Relaxed structures: Sr2Zn3

Films of Sr2Zn3 with (110) faces were cut to different thicknesses. Each has the bulk's composition, and bare surfaces. The in-plane lattice was held at the bulk's, and all atoms relaxed.

Sr2Zn3 (Cmce), relaxed in PBEsol (VASP):
{"group": "Cmce", "cell": {"a": 5.58, "b": 10.77, "c": 8.317}, "sites": [["Sr", "8f", 0, 0.1646, 0.5968], ["Zn", "4a", 0, 0, 0], ["Zn", "8e", 0.25, 0.0816, 0.25]]}

The (110) surface of Sr2Zn3 (Cmce), 5.0 Å film, relaxed in r2SCAN (VASP):
10
Lattice="8.4321 0 0 0 6.1438 0 0 0 17.1464" pbc="T T F"
Sr 1.548 2.495 6.474
Sr 5.591 4.809 7.051
Zn 2.517 5.614 7.56
Zn 7.18 2.119 8.135
Zn 4.244 1.423 8.465
Zn 0.028 4.362 8.681
Zn 2.964 3.665 9.011
Zn 6.733 0.17 9.586
Sr 1.375 0.975 10.096
Sr 5.764 3.289 10.672

The (110) surface of Sr2Zn3 (Cmce), 5.0 Å film, relaxed in PBEsol (VASP):
10
Lattice="8.3173 0 0 0 6.0649 0 0 0 17.1464" pbc="T T F"
Sr 1.558 2.491 6.497
Sr 5.491 4.7 7.076
Zn 2.439 5.573 7.568
Zn 7.093 2.068 8.118
Zn 4.212 1.391 8.461
Zn 0.054 4.319 8.686
Zn 2.935 3.642 9.028
Zn 6.597 0.137 9.579
Sr 1.332 1.011 10.07
Sr 5.717 3.219 10.649

The (110) surface of Sr2Zn3 (Cmce), 7.4 Å film, relaxed in r2SCAN (VASP):
15
Lattice="8.4321 0 0 0 6.1438 0 0 0 19.6239" pbc="T T F"
Sr 3.359 1.951 6.368
Zn 2.127 4.863 6.883
Zn 8.371 3.648 7.613
Sr 5.219 5.182 8.089
Zn 6.268 2.192 8.258
Sr 0.64 0.67 8.774
Zn 2.192 3.595 9.037
Zn 4.216 2.242 9.812
Zn 6.24 0.889 10.587
Sr 7.792 3.814 10.85
Zn 2.165 2.292 11.365
Sr 3.213 5.446 11.535
Zn 0.061 0.836 12.011
Zn 6.305 5.765 12.741
Sr 5.073 2.533 13.256

The (110) surface of Sr2Zn3 (Cmce), 7.4 Å film, relaxed in PBEsol (VASP):
15
Lattice="8.3173 0 0 0 6.0649 0 0 0 19.6239" pbc="T T F"
Sr 3.299 1.97 6.404
Zn 2.098 4.86 6.857
Zn 8.259 3.606 7.602
Sr 5.135 5.142 8.094
Zn 6.19 2.174 8.254
Sr 0.651 0.663 8.814
Zn 2.162 3.584 9.036
Zn 4.159 2.213 9.812
Zn 6.156 0.842 10.588
Sr 7.667 3.764 10.81
Zn 2.127 2.252 11.37
Sr 3.182 5.35 11.53
Zn 0.058 0.82 12.022
Zn 6.22 5.631 12.767
Sr 5.018 2.457 13.22

The (110) surface of Sr2Zn3 (Cmce), 9.9 Å film, relaxed in r2SCAN (VASP):
20
Lattice="8.4321 0 0 0 6.1438 0 0 0 22.1015" pbc="T T F"
Sr 3.265 1.936 6.391
Zn 2.14 4.868 6.949
Zn 8.41 3.639 7.652
Sr 5.326 5.154 7.864
Zn 6.247 2.156 8.283
Sr 0.631 0.672 8.881
Zn 2.183 3.504 9.061
Zn 4.23 2.233 9.796
Zn 6.31 0.816 10.654
Sr 7.636 3.861 10.839
Sr 3.42 5.466 11.262
Zn 2.094 2.368 11.447
Zn 0.014 0.95 12.305
Zn 6.399 5.824 13.041
Sr 4.847 2.512 13.221
Zn 2.031 1.028 13.818
Sr 1.11 4.173 14.238
Zn 4.194 5.688 14.449
Zn 6.356 4.459 15.153
Sr 7.481 1.248 15.711

The (110) surface of Sr2Zn3 (Cmce), 9.9 Å film, relaxed in PBEsol (VASP):
20
Lattice="8.3173 0 0 0 6.0649 0 0 0 22.1015" pbc="T T F"
Sr 3.23 1.97 6.418
Zn 2.112 4.884 6.923
Zn 8.286 3.617 7.646
Sr 5.229 5.133 7.907
Zn 6.173 2.157 8.275
Sr 0.646 0.685 8.908
Zn 2.157 3.514 9.055
Zn 4.154 2.178 9.788
Zn 6.222 0.798 10.652
Sr 7.537 3.822 10.812
Sr 3.378 5.385 11.29
Zn 2.063 2.344 11.449
Zn 8.313 0.965 12.314
Zn 6.315 5.693 13.047
Sr 4.805 2.458 13.193
Zn 2.014 0.985 13.826
Sr 1.071 4.074 14.194
Zn 4.127 5.591 14.455
Zn 6.27 4.323 15.179
Sr 7.388 1.172 15.683
